Computed properties of ScZrIn6 (P4/mmm)

ScZrIn6 was modelled from MgZrIn6 (P4/mmm) by replacing Mg by Sc.

How was it computed?
r2SCAN: meta-GGA DFT (our DFT code), gave the structure
PBEsol: plane-wave DFT (our DFT code), relaxed for itself
PET-MAD-S 1.6: machine-learned potential, relaxed for itself

Computing times, on virtual CPUs of a shared AMD EPYC server
Method | k-points | One run
r2SCAN (our DFT code) | 6×6×8 | 55 s on 1 CPU
PBEsol (our DFT code) | 6×6×8 | 32 s on 1 CPU
MGGAC (VASP) | 6×6×8 | not given
MS2 (GPAW) | 6×6×8 | not given
HSE06 (our DFT code) | 5×5×7 | 48 s on 4 CPUs
PET-MAD-S 1.6 | n/a | under 1 s on 1 CPU
One run is the wall time to compute the 8-atom cell from scratch, at fixed geometry with those k-points, plus any analysis of its bands, orbitals and charges, which differs between methods.

The resistivity is only the part that phonons cause in a perfect, ordered crystal, by the Boltzmann equation with harmonic phonons and no thermal expansion. In tests, half of 74 compounds measured 1.1 to 2 times r2SCAN's value, or 1.2 to 2.1 times PBEsol's, in part from their defects. A quarter measured more, carbides often several times as much, and a few about a third less than was computed. The mean over directions is the inverse of the mean conductivity, and is near a polycrystal's value.

Where are the atoms?
The crystal is tetragonal (P4/mmm). Its primitive cell in extended XYZ format, in Å:
8
Lattice="6.3449 0 0 0 6.3449 0 0 0 4.4665" pbc="T T T"
Sc 0 0 0
Zr 3.172 3.172 0
In 0 3.172 0
In 3.172 0 0
In 1.58 1.58 2.233
In 4.765 4.765 2.233
In 4.765 1.58 2.233
In 1.58 4.765 2.233

What does the calculation predict?
Method | Formation energy (eV/atom) | Volume per atom (Å³) | Resistivity from phonons at 300 K (mean over directions), in μΩ cm | Bulk modulus (GPa)
r2SCAN | −0.349 | 22.48 | 18.4 | n/a
PBEsol | −0.317 | 21.88 | 16.9 | 75
PET-MAD-S 1.6 | −0.364 | 22.39 | n/a | 64

It has no band gap in r2SCAN. It has none in HSE06 either.

What is known of its stability?
At 0 K, r2SCAN finds no imaginary vibration in a supercell of 96 atoms, though PET-MAD-S 1.6 finds it unstable, with imaginary vibration in a supercell of 64 atoms (down to 32i cm⁻¹).